Relaxed structures: ThGeO4

Films of ThGeO4 were cut with (100) or (110) faces. Each has the bulk's composition, and bare surfaces. The in-plane lattice was held at the bulk's, and all atoms relaxed.

The (100) surface of ThGeO4 (I41/amd), 10.9 Å film, relaxed in r2SCAN:
36
Lattice="7.2587 0 0 0 6.5554 0 0 0 22.881" pbc="T T F"
O 0 3.63 6.58
O 3.629 4.565 6.58
O 2.334 2.063 7.714
O 4.925 2.063 7.714
Ge 3.629 3.271 7.728
Ge 0 4.924 7.728
O 1.296 6.131 7.714
O 5.963 6.131 7.714
Th 0 1.752 7.856
Th 3.629 6.443 7.856
O 0 3.843 9.165
O 3.629 4.351 9.165
O 3.629 0.438 10.117
O 0 1.2 10.117
Ge 0 0.034 11.44
Ge 3.629 1.604 11.44
O 2.303 2.757 11.44
O 4.956 2.757 11.44
Th 0 3.33 11.44
Th 3.629 4.864 11.44
O 1.326 5.437 11.44
O 5.932 5.437 11.44
O 3.629 0.438 12.764
O 0 1.2 12.764
O 0 3.843 13.716
O 3.629 4.351 13.716
Th 0 1.752 15.025
Th 3.629 6.443 15.025
O 2.334 2.063 15.167
O 4.925 2.063 15.167
Ge 3.629 3.271 15.153
Ge 0 4.924 15.153
O 1.296 6.131 15.167
O 5.963 6.131 15.167
O 0 3.63 16.301
O 3.629 4.565 16.301

The (100) surface of ThGeO4 (I41/amd), 10.9 Å film, relaxed in PBEsol:
36
Lattice="7.2375 0 0 0 6.5304 0 0 0 22.881" pbc="T T F"
O 0 3.598 6.582
O 3.619 4.565 6.582
O 2.322 2.042 7.721
O 4.915 2.042 7.721
Ge 3.619 3.262 7.73
Ge 0 4.901 7.73
O 1.296 6.121 7.721
O 5.941 6.121 7.721
Th 0 1.74 7.87
Th 3.619 6.423 7.87
O 0 3.813 9.175
O 3.619 4.35 9.175
O 3.619 0.424 10.116
O 0 1.209 10.116
Ge 0 0.032 11.44
Ge 3.619 1.601 11.44
O 2.289 2.761 11.44
O 4.948 2.761 11.44
Th 0 3.318 11.44
Th 3.619 4.845 11.44
O 1.329 5.402 11.44
O 5.908 5.402 11.44
O 3.619 0.424 12.765
O 0 1.209 12.765
O 0 3.813 13.706
O 3.619 4.35 13.706
Th 0 1.74 15.011
Th 3.619 6.423 15.011
O 2.322 2.042 15.16
O 4.915 2.042 15.16
Ge 3.619 3.262 15.151
Ge 0 4.901 15.151
O 1.296 6.121 15.16
O 5.941 6.121 15.16
O 0 3.598 16.299
O 3.619 4.565 16.299

The (100) surface of ThGeO4 (I41/amd), 10.9 Å film, relaxed in r2SCAN+D3(BJ):
36
Lattice="7.2413 0 0 0 6.5458 0 0 0 22.881" pbc="T T F"
O 0 3.625 6.583
O 3.621 4.558 6.583
O 2.327 2.061 7.722
O 4.915 2.061 7.722
Ge 3.621 3.268 7.733
Ge 0 4.914 7.733
O 1.294 6.121 7.722
O 5.947 6.121 7.722
Th 0 1.747 7.861
Th 3.621 6.435 7.861
O 0 3.837 9.169
O 3.621 4.346 9.169
O 3.621 0.438 10.117
O 0 1.198 10.117
Ge 0 0.035 11.44
Ge 3.621 1.602 11.44
O 2.295 2.753 11.44
O 4.946 2.753 11.44
Th 0 3.325 11.44
Th 3.621 4.857 11.44
O 1.325 5.43 11.44
O 5.916 5.43 11.44
O 3.621 0.438 12.764
O 0 1.198 12.764
O 0 3.837 13.712
O 3.621 4.346 13.712
Th 0 1.747 15.02
Th 3.621 6.435 15.02
Ge 3.621 3.268 15.148
Ge 0 4.914 15.148
O 2.327 2.061 15.159
O 4.915 2.061 15.159
O 1.294 6.121 15.159
O 5.947 6.121 15.159
O 0 3.625 16.298
O 3.621 4.558 16.298

The (110) surface of ThGeO4 (I41/amd), 12.8 Å film, relaxed in r2SCAN:
30
Lattice="6.0899 0.0025 0 -2.564 5.5239 0 0 0 25.1046" pbc="T T F"
O 1.607 1.237 6.463
O 1.918 4.289 6.463
Ge 1.763 2.763 7.31
Th 0 0 7.492
O 0.297 2.413 8.309
O 3.229 3.114 8.309
O 4.483 0.445 9.074
O -0.957 5.081 9.074
Ge 3.045 0.001 9.993
Th -1.282 2.762 9.979
O 2.887 1.476 10.922
O 0.639 4.05 10.922
O -0.155 1.477 11.614
O 3.681 4.049 11.614
Ge 0 0 12.552
Th 1.763 2.763 12.552
O 1.405 0.482 13.491
O 2.121 5.044 13.491
O 3.404 2.286 14.182
O 0.122 3.24 14.182
Th 3.045 0.001 15.125
Ge -1.282 2.762 15.111
O 5.011 1.273 16.03
O -1.485 4.254 16.03
O 2.063 1.286 16.796
O 1.463 4.24 16.796
Th 0 0 17.613
Ge 1.763 2.763 17.795
O 0.445 1.979 18.642
O 3.081 3.547 18.642

The (110) surface of ThGeO4 (I41/amd), 12.8 Å film, relaxed in PBEsol:
30
Lattice="6.0706 0 0 -2.5581 5.5053 0 0 0 25.1046" pbc="T T F"
O 1.594 1.218 6.468
O 1.919 4.288 6.468
Ge 1.756 2.753 7.314
Th 0 0 7.513
O 0.286 2.392 8.322
O 3.226 3.114 8.322
O 4.478 0.453 9.082
O -0.965 5.052 9.082
Ge 3.035 0 10.005
Th -1.279 2.753 9.984
O 2.881 1.484 10.932
O 0.632 4.021 10.932
O -0.151 1.485 11.611
O 3.663 4.02 11.611
Ge 0 0 12.552
Th 1.756 2.753 12.552
O 1.411 0.489 13.493
O 2.102 5.016 13.493
O 3.381 2.268 14.172
O 0.132 3.238 14.172
Th 3.035 0 15.121
Ge -1.279 2.753 15.1
O 4.989 1.254 16.023
O -1.476 4.252 16.023
O 2.048 1.267 16.783
O 1.464 4.238 16.783
Th 0 0 17.591
Ge 1.756 2.753 17.791
O 0.433 1.959 18.636
O 3.08 3.547 18.636

The (110) surface of ThGeO4 (I41/amd), 12.8 Å film, relaxed in r2SCAN+D3(BJ):
30
Lattice="6.077 0.0051 0 -2.5562 5.5133 0 0 0 25.1046" pbc="T T F"
O 1.611 1.233 6.467
O 1.91 4.285 6.467
Ge 1.76 2.759 7.314
Th 0 0 7.495
O 0.297 2.408 8.313
O 3.223 3.11 8.313
O 4.476 0.445 9.079
O -0.955 5.074 9.079
Ge 3.039 0.003 9.997
Th -1.278 2.757 9.983
O 2.881 1.475 10.926
O 0.64 4.043 10.926
O -0.156 1.475 11.615
O 3.676 4.043 11.615
Ge 0 0 12.552
Th 1.76 2.759 12.552
O 1.403 0.48 13.49
O 2.118 5.038 13.49
O 3.397 2.284 14.179
O 0.124 3.234 14.179
Th 3.039 0.003 15.121
Ge -1.278 2.757 15.107
O 5.004 1.272 16.025
O -1.483 4.247 16.025
O 2.059 1.284 16.792
O 1.462 4.234 16.792
Th 0 0 17.61
Ge 1.76 2.759 17.79
O 0.44 1.98 18.637
O 3.081 3.538 18.637
